Relaxed structures: Cu2TaNbO6

In Cu2TaNbO6, every Cu atom was replaced by H or K. Each began in the structure of Cu2TaNbO6, and the atoms and the lattice relaxed within its symmetry.

Cu2TaNbO6 (R32), relaxed in LDA (VASP):
{"group": "R32", "cell": {"a": 5.114, "c": 28.315}, "sites": [["Cu", "3a", 0, 0, 0], ["Cu", "3b", 0, 0, 0.5], ["Cu", "6c", 0, 0, 0.2509], ["Nb", "6c", 0, 0, 0.375], ["O", "9d", 0, 0.6228, 0], ["O", "9e", 0, 0.6213, 0.5], ["O", "18f", 0.0001, 0.3779, 0.2499], ["Ta", "6c", 0, 0, 0.125]]}

K2TaNbO6 (R-3m), relaxed in LDA (VASP):
{"group": "R-3m", "cell": {"a": 5.6, "c": 27.431}, "sites": [["K", "3a", 0, 0, 0], ["K", "3b", 0, 0, 0.5], ["K", "6c", 0, 0, 0.2496], ["Nb", "6c", 0, 0, 0.125], ["O", "9d", 0, 0.5, 0.5], ["O", "9e", 0, 0.5, 0], ["O", "18h", 0.0002, 0.5001, 0.7501], ["Ta", "6c", 0, 0, 0.375]]}
